ReW3S4Se4 (Imm2)

This crystal was built from TaW3S4Se4 (Imm2; itself made from WS2 by substitution) by replacing Ta by Re.

We optimised the atoms and lattice with plane-wave r2SCAN+D3(BJ) in our DFT code, keeping the symmetry. For comparison we relaxed it with the hybrid HSE06+D3(BJ) (our DFT code) and rVV10 (our DFT code).

Computing times, on virtual CPUs of a shared AMD EPYC server
Method | k-points | One run
r2SCAN+D3(BJ) (our DFT code) | 9×9×9 | 2.7 min on 2 CPUs
r2SCAN+D3(BJ) (VASP) | 9×9×9 | not given
rVV10 (our DFT code) | 9×9×9 | 1.7 min on 2 CPUs
MS0 (VASP) | 9×9×9 | not given
r2SCAN+SOC (our DFT code) | 9×9×9 | 2.2 min on 8 CPUs
HSE06+D3(BJ) (our DFT code) | 9×9×9 | 2.6 min on 16 CPUs
One run is the wall time to compute the 12-atom cell from scratch, at fixed geometry with those k-points, plus any analysis of its bands, orbitals and charges, which differs between methods.

The formation energy's elemental references include the S8 molecule. HSE06+D3(BJ) (our DFT code): In tests on layered crystals, this functional made a layer's own lattice about 1% too small, and put the layers about 3% too close. HSE06+D3(BJ) tends to make a metal's bands too wide and its moments too large, so a GGA is often nearer to measurement. The density of states is a broadened average over interpolated bands, and can be 20% or more from the value at the Fermi level itself.

data_ReW3S4Se4
_symmetry_space_group_name_H-M 'Imm2'
_symmetry_Int_Tables_number 44
_cell_length_a 3.214
_cell_length_b 25.57
_cell_length_c 5.623
_cell_angle_alpha 90
_cell_angle_beta 90
_cell_angle_gamma 90
loop_
_atom_site_label
_atom_site_fract_x
_atom_site_fract_y
_atom_site_fract_z
S1 0 0.1907 0.3383
S2 0 0.437 0.6643
Se1 0 0.3168 0.3379
Se2 0 0.0624 0.659
Re1 0 0.5 0.3583
W1 0 0.25 0.6708
W2 0 0 0.301

Property | r2SCAN+D3(BJ) | HSE06+D3(BJ) | rVV10
Formation energy (eV/atom) | −0.687 | −0.700 | −0.568
Volume per atom (Å³) | 19.25 | 17.83 | 20.00
Density of states within 0.4 eV of E_F (states/eV per atom) | 0.20 | 0.15 | 0.22

It has no band gap in r2SCAN+D3(BJ), and the states at the Fermi level are mainly Re d and W d. It has none in HSE06+D3(BJ) either.